Relaxed structures: Ti4TaRu

In Ti4TaRu, one Ti atom in 24 (next to 1 Ru) was replaced by Zr or Hf. All runs used one cell of 36 atoms, in which the atoms and the lattice relaxed.

Ti4TaRu (C2/m), relaxed in HSE06:
{"group": "C2/m", "cell": {"a": 9.535, "b": 4.49, "c": 5.513, "beta": 124.16}, "sites": [["Ru", "2c", 0, 0, 0.5], ["Ta", "2a", 0, 0, 0], ["Ti", "4i", 0.1557, 0.5, 0.8147], ["Ti", "4i", 0.197, 0.5, 0.3363]]}

Zr substituting for Ti (next to 1 Ru) in Ti4TaRu (C2/m), 1 in 24, relaxed in r2SCAN:
36
Lattice="1.6137 6.7774 4.573 1.6137 -6.7774 4.573 9.5471 0 0.0106" pbc="T T T"
Ti 2.73 0 0.819
Ti 5.545 0 1.538
Ru 3.209 -2.269 2.282
Ru 7.919 0 2.276
Ru 3.209 2.269 2.282
Ti 5.615 -2.259 3.043
Zr 10.425 0 3.048
Ti 5.615 2.259 3.043
Ti 3.689 -4.512 3.712
Ti 8.439 -2.295 3.75
Ti 3.719 0 3.717
Ti 8.439 2.295 3.75
Ti 3.689 4.512 3.712
Ta 6.385 -4.519 4.577
Ta 11.169 -2.298 4.614
Ta 6.398 0 4.583
Ta 11.169 2.298 4.614
Ta 6.385 4.519 4.577
Ti 9.09 -4.528 5.439
Ti 4.316 -2.257 5.425
Ti 4.316 2.257 5.425
Ti 9.09 4.528 5.439
Ti 9.06 0 5.489
Ti 2.388 -4.494 6.083
Ti 7.154 -2.268 6.119
Ti 2.376 0 6.115
Ti 7.154 2.268 6.119
Ti 2.388 4.494 6.083
Ru 9.574 -2.265 6.878
Ru 4.805 0 6.854
Ru 9.574 2.265 6.878
Ti 12.001 -2.264 7.621
Ti 7.223 0 7.604
Ti 12.001 2.264 7.621
Ti 10.073 0 8.307
Ta 3.227 0 9.107

Zr substituting for Ti (next to 1 Ru) in Ti4TaRu (C2/m), 1 in 24, relaxed in PBEsol:
36
Lattice="1.5951 6.6913 4.5339 1.5951 -6.6913 4.5339 9.4698 0 -0.001" pbc="T T T"
Ti 2.699 0 0.814
Ti 5.466 0 1.512
Ru 7.855 0 2.247
Ru 3.181 -2.24 2.258
Ru 3.181 2.24 2.258
Ti 10.329 -4.455 3.021
Ti 5.596 -2.23 3.021
Zr 10.368 0 3.02
Ti 5.596 2.23 3.021
Ti 10.329 4.455 3.021
Ti 3.659 -4.456 3.674
Ti 8.372 -2.262 3.701
Ti 3.692 0 3.682
Ti 8.372 2.262 3.701
Ti 3.659 4.456 3.674
Ta 6.327 -4.463 4.532
Ta 6.341 0 4.538
Ta 6.327 4.463 4.532
Ta 1.608 -2.267 4.562
Ta 1.608 2.267 4.562
Ti 9.001 -4.467 5.388
Ti 4.27 -2.229 5.381
Ti 8.977 0 5.437
Ti 4.27 2.229 5.381
Ti 9.001 4.467 5.388
Ti 2.326 -4.436 6.017
Ti 2.326 4.436 6.017
Ti 7.059 -2.239 6.051
Ti 2.324 0 6.063
Ti 7.059 2.239 6.051
Ru 9.488 -2.236 6.811
Ru 4.759 0 6.794
Ru 9.488 2.236 6.811
Ti 7.186 0 7.54
Ti 9.985 0 8.223
Ta 3.187 0 9.031

Zr substituting for Ti (next to 1 Ru) in Ti4TaRu (C2/m), 1 in 24, relaxed in HSE06:
36
Lattice="1.638 6.7614 4.5837 1.638 -6.7614 4.5837 9.5588 0 0.0571" pbc="T T T"
Ti 2.733 0 0.828
Ti 5.603 0 1.567
Ru 3.223 -2.262 2.301
Ru 7.937 0 2.314
Ru 3.223 2.262 2.301
Ti 5.595 -2.255 3.074
Zr 10.405 0 3.101
Ti 5.595 2.255 3.074
Ti 3.714 -4.5 3.735
Ti 3.739 0 3.737
Ti 3.714 4.5 3.735
Ti 8.469 -2.294 3.799
Ti 8.469 2.294 3.799
Ta 6.414 -4.51 4.613
Ta 6.427 0 4.617
Ta 6.414 4.51 4.613
Ta 11.204 -2.295 4.673
Ta 11.204 2.295 4.673
Ti 4.346 -2.252 5.446
Ti 4.346 2.252 5.446
Ti 9.128 -4.524 5.484
Ti 9.093 0 5.537
Ti 9.128 4.524 5.484
Ti 2.471 -4.49 6.106
Ti 2.447 0 6.119
Ti 2.471 4.49 6.106
Ti 7.236 -2.265 6.157
Ti 7.236 2.265 6.157
Ru 9.621 -2.257 6.927
Ru 4.841 0 6.881
Ru 9.621 2.257 6.927
Ti 7.221 0 7.643
Ti 12.011 -2.255 7.679
Ti 12.011 2.255 7.679
Ti 10.131 0 8.367
Ta 3.278 0 9.124

Hf substituting for Ti (next to 1 Ru) in Ti4TaRu (C2/m), 1 in 24, relaxed in r2SCAN:
36
Lattice="1.6127 6.78 4.5697 1.6127 -6.78 4.5697 9.5427 0 0.0101" pbc="T T T"
Ti 2.725 0 0.825
Ti 5.539 0 1.535
Ru 3.202 -2.263 2.282
Ru 7.914 0 2.276
Ru 3.202 2.263 2.282
Ti 5.611 -2.259 3.038
Hf 10.401 0 3.042
Ti 5.611 2.259 3.038
Ti 3.688 -4.513 3.709
Ti 8.444 -2.28 3.741
Ti 3.715 0 3.72
Ti 8.444 2.28 3.741
Ti 3.688 4.513 3.709
Ta 6.382 -4.519 4.574
Ta 11.161 -2.292 4.604
Ta 6.389 0 4.584
Ta 11.161 2.292 4.604
Ta 6.382 4.519 4.574
Ti 9.082 -4.524 5.431
Ti 4.315 -2.258 5.421
Ti 4.315 2.258 5.421
Ti 9.082 4.524 5.431
Ti 9.06 0 5.481
Ti 2.39 -4.488 6.077
Ti 7.154 -2.267 6.114
Ti 2.376 0 6.103
Ti 7.154 2.267 6.114
Ti 2.39 4.488 6.077
Ru 9.572 -2.266 6.872
Ru 4.802 0 6.852
Ru 9.572 2.266 6.872
Ti 11.997 -2.259 7.618
Ti 7.22 0 7.603
Ti 11.997 2.259 7.618
Ti 10.072 0 8.302
Ta 3.23 0 9.118

Hf substituting for Ti (next to 1 Ru) in Ti4TaRu (C2/m), 1 in 24, relaxed in PBEsol:
36
Lattice="1.5936 6.6933 4.5311 1.5936 -6.6933 4.5311 9.4668 0 -0.0033" pbc="T T T"
Ti 2.697 0 0.818
Ti 5.461 0 1.508
Ru 7.85 0 2.246
Ru 3.174 -2.234 2.259
Ru 3.174 2.234 2.259
Ti 10.328 -4.462 3.02
Ti 5.593 -2.23 3.017
Hf 10.343 0 3.011
Ti 5.593 2.23 3.017
Ti 10.328 4.462 3.02
Ti 3.659 -4.457 3.67
Ti 8.376 -2.25 3.693
Ti 3.687 0 3.683
Ti 8.376 2.25 3.693
Ti 3.659 4.457 3.67
Ta 6.325 -4.462 4.528
Ta 6.332 0 4.539
Ta 6.325 4.462 4.528
Ta 1.602 -2.262 4.555
Ta 1.602 2.262 4.555
Ti 8.994 -4.464 5.379
Ti 4.268 -2.23 5.377
Ti 8.975 0 5.429
Ti 4.268 2.23 5.377
Ti 8.994 4.464 5.379
Ti 2.328 -4.43 6.012
Ti 7.057 -2.239 6.046
Ti 7.057 2.239 6.046
Ti 2.328 4.43 6.012
Ti 2.322 0 6.051
Ru 9.486 -2.237 6.805
Ru 4.756 0 6.792
Ru 9.486 2.237 6.805
Ti 7.185 0 7.54
Ti 9.985 0 8.217
Ta 3.19 0 9.042

Hf substituting for Ti (next to 1 Ru) in Ti4TaRu (C2/m), 1 in 24, relaxed in HSE06:
36
Lattice="1.6381 6.76 4.5845 1.6381 -6.76 4.5845 9.5582 0 0.0576" pbc="T T T"
Ti 2.733 0 0.835
Ti 5.597 0 1.565
Ru 3.219 -2.256 2.301
Ru 7.933 0 2.316
Ru 3.219 2.256 2.301
Ti 5.592 -2.252 3.071
Hf 10.392 0 3.098
Ti 5.592 2.252 3.071
Ti 3.714 -4.498 3.734
Ti 3.739 0 3.744
Ti 3.714 4.498 3.734
Ti 8.476 -2.278 3.795
Ti 8.476 2.278 3.795
Ta 6.415 -4.506 4.613
Ta 6.423 0 4.621
Ta 6.415 4.506 4.613
Ta 11.199 -2.287 4.673
Ta 11.199 2.287 4.673
Ti 4.348 -2.252 5.447
Ti 4.348 2.252 5.447
Ti 9.124 -4.516 5.483
Ti 9.099 0 5.536
Ti 9.124 4.516 5.483
Ti 2.473 -4.479 6.1
Ti 2.453 0 6.117
Ti 2.473 4.479 6.1
Ti 7.239 -2.262 6.159
Ti 7.239 2.262 6.159
Ru 9.623 -2.257 6.929
Ru 4.842 0 6.884
Ru 9.623 2.257 6.929
Ti 7.221 0 7.648
Ti 12.011 -2.251 7.687
Ti 12.011 2.251 7.687
Ti 10.133 0 8.371
Ta 3.282 0 9.143
